Trigonal In2Ga2TiN5 from first principles

This crystal was modelled from In2Ga2AlAs5 (R3m; itself made from GaAs by substitution) by replacing As by N, then replacing Al by Ti.

We optimised the atoms and lattice with plane-wave r2SCAN in our DFT code, keeping the symmetry. We then ran the hybrid HSE06 (our DFT code) on the result. For comparison we relaxed it with PBEsol (our DFT code).

Computing times, on virtual CPUs of a shared AMD EPYC server
Method | k-points | One run
r2SCAN (our DFT code) | 11×11×11 | 1.8 min on 4 CPUs
r2SCAN (VASP) | 11×11×11 | not given
PBEsol (our DFT code) | 11×11×11 | 2.9 min on 1 CPU
r2SCAN (our DFT code, second run) | 11×11×11 | 1.9 min on 2 CPUs
TASK (VASP) | 11×11×11 | not given
HSE06 (our DFT code) | 10×10×10 | 1.7 min on 16 CPUs
PBEsol+DMFT (w2dynamics) | 12×12×12 | not given
One run is the wall time to compute the 10-atom cell from scratch, at fixed geometry with those k-points, plus any analysis of its bands, orbitals and charges, which differs between methods. DMFT's k-points and times are for primitive cells, which can have fewer atoms, and one run covers its bands and all the iterations of its loop.

r2SCAN tends to overstate a metal's moments. HSE06 tends to make a metal's bands too wide and its moments too large, so a GGA is often nearer to measurement. The density of states is a broadened average over interpolated bands, and can be 20% or more from the value at the Fermi level itself. The spins were started parallel, and another order may lie lower.

The crystal is trigonal (R3m). Its primitive cell in POSCAR format:
In2Ga2TiN5
1.0
-1.6678 2.8888 0
1.6678 2.8888 0
-1.6678 -0.9629 -13.7439
Ti Ga N In
1 2 5 2
Direct
0.9973 0.0054 0.0081
0.6011 0.7978 0.1967
0.8001 0.3997 0.5996
0.9493 0.1015 0.1522
0.5548 0.8905 0.3357
0.1479 0.7042 0.5563
0.7533 0.4934 0.7401
0.3459 0.3081 0.9622
0.2006 0.5988 0.3981
0.3997 0.2007 0.801

At 0 K, the machine-learned potential PET-OMat-S finds no imaginary vibration in a supercell of 40 atoms.

Formation energy (eV/atom): r2SCAN gives −0.493, PBEsol gives −0.412
Spin moment per atom (μB): r2SCAN gives 0.08, HSE06 gives 0.09, PBEsol gives 0.06
Volume per atom (Å³): r2SCAN gives 13.24, PBEsol gives 13.14
Density of states at E_F (states/eV per atom): r2SCAN gives 0.14, HSE06 gives 0.07, PBEsol gives 0.26

It has no band gap in r2SCAN, and the states at the Fermi level are mainly Ti d. It has none in HSE06 either. Dynamical mean-field theory (PBEsol+DMFT in w2dynamics; U = 4.6 eV and J = 0.57 eV on Ti d; a static U of 6 eV on N p) describes the paramagnet at 600 K. Such results depend on U and J, and some true Mott insulators stay metals. The paramagnet is a Fermi liquid. It has a mass enhancement of 1.2 and no large unscreened d moment.